Crystal record: Fe5Zn3Cr4O16 (C222)

The starting structure is that of CoZn3Fe8O16 (P-4m2), with the Fe on one of its sites replaced by Cr, and Co replaced by Fe.

Method
VASP relaxed the atoms and the lattice in PBE+U, with PBE PAW potentials (O, Cr_pv, Fe_pv, Zn), a 520 eV cutoff, Gaussian smearing of 0.05 eV, U = 3.7 eV on Cr d, U = 5.3 eV on Fe d and 4×4×3 k-points along the computed cell's own vectors. r2SCAN was run once at that geometry, with no U, from the same starting spins. Its potential for Cr has the 3p shell in the core. The spins are collinear and spin–orbit coupling is left out, so no moment has an orbital part. An atom's moment is the part within a sphere round it, so the atoms' moments needn't add up to the cell's. In a test, such moments on V to Ni lay typically 0.2 to 0.4 μB from measured ordered moments. In a test, a search of spin orders like the one below ended with antiparallel spins for three in four known antiferromagnets, and with parallel ones for seven in eight ferromagnets.

Computing times, on virtual CPUs of a shared server
Method | k-points | Work | Runs | Total CPU time
PBE+U (VASP) | 4×4×3 | 1 cell of 28 atoms, relaxed | 6 | 6.5 h
r2SCAN (VASP) | 4×4×3 | 1 cell of 28 atoms, fixed geometry | 1 | 2 h
A total includes any relaxation, mostly from another method's geometry, and further runs for band edges, spin states, other properties or references, whose cells and meshes can differ.

The relaxed crystal lies within 0.1 Å of the higher symmetry P-4m2. In a test of crystals so near a higher symmetry, about one in twenty had stopped over 1 meV per atom short of its minimum. The PBE+U formation energy is against the pure elements, each relaxed by the same method but with no U on Cr or Fe. It includes the fitted corrections of Wang et al. (2021) that the Materials Project uses: −0.687 eV for each O, −1.999 eV for each Cr and −2.256 eV for each Fe. In a test on known compounds, such values lay typically 0.05 eV per atom from measured enthalpies, and over 0.18 in one case of ten. It doesn't show whether the crystal is stable against other compounds.

Structure
The crystal is orthorhombic (C222). Its 28-atom cell in JSON:
{"lattice_angstrom": [[6.0272, -0.0249, 0.0], [-0.0249, 6.0272, 0.0], [0.0, 0.0, 8.5178]], "species": ["O", "O", "O", "O", "O", "O", "O", "O", "O", "O", "O", "O", "O", "O", "O", "O", "Cr", "Cr", "Cr", "Cr", "Fe", "Fe", "Fe", "Fe", "Fe", "Zn", "Zn", "Zn"], "fractional": [[0.4979, 0.2738, 0.6135], [0.9987, 0.7705, 0.1145], [0.2738, 0.4979, 0.3865], [0.7705, 0.9987, 0.8855], [0.7262, 0.5021, 0.3865], [0.2295, 0.0013, 0.8855], [0.5021, 0.7262, 0.6135], [0.0013, 0.2295, 0.1145], [0.5045, 0.2259, 0.1392], [0.0006, 0.727, 0.6337], [0.727, 0.0006, 0.3663], [0.2259, 0.5045, 0.8608], [0.273, 0.9994, 0.3663], [0.7741, 0.4955, 0.8608], [0.4955, 0.7741, 0.1392], [0.9994, 0.273, 0.6337], [0.4994, 0.7504, 0.3763], [0.7504, 0.4994, 0.6237], [0.2496, 0.5006, 0.6237], [0.5006, 0.2496, 0.3763], [0.0022, 0.2499, 0.8733], [0.2499, 0.0022, 0.1267], [0.7501, 0.9978, 0.1267], [0.9978, 0.7501, 0.8733], [0.5, 0.5, 0.0], [0.0, 0.0, 0.5], [0.5, 0.0, 0.748], [0.0, 0.5, 0.252]]}

Spin moments in μB, in the same order of atoms:
PBE+U: 0.01 −0.07 0.01 −0.07 −0.01 0.08 −0.01 0.08 0.02 −0.08 −0.08 0.02 0.08 0.01 0.01 0.08 2.94 2.94 −2.93 −2.93 4.30 4.30 −4.28 −4.28 3.72 0.00 0.00 0.00
r2SCAN: 0.00 −0.10 0.00 −0.10 0.00 0.09 0.00 0.09 0.05 −0.10 −0.10 0.05 0.10 0.05 0.05 0.10 2.87 2.87 −2.86 −2.86 4.08 4.08 −4.10 −4.10 3.71 0.00 0.00 0.00

Results
Net spin moment of the 28-atom cell: PBE+U gives 4.00 μB, r2SCAN gives 4.04 μB
Formation energy: PBE+U gives −1.988 eV/atom
Volume: PBE+U gives 11.05 Å³ per atom

In PBE+U the state given has antiparallel spins that don't cancel, and a gap at the computed k-points. Its spins started with sizes of 4 μB on Cr and 5 μB on Fe. The crystal was first relaxed from a start with parallel spins, and two other patterns of signs were then tried at that geometry. The lower lay 20 meV per atom of Cr or Fe below the first state, so it was relaxed in its turn and is the one given. The first had parallel spins, with a net moment of 36.00 μB for this cell. An order that wasn't tried may lie lower. The relaxation kept the symmetry of the atoms and their starting spins. Any distortions of under 0.02 Å were then averaged out. The crystal started in the space group P-4m2 and ended in C222. That change may belong to this one state at 0 K, and need not be seen in a sample.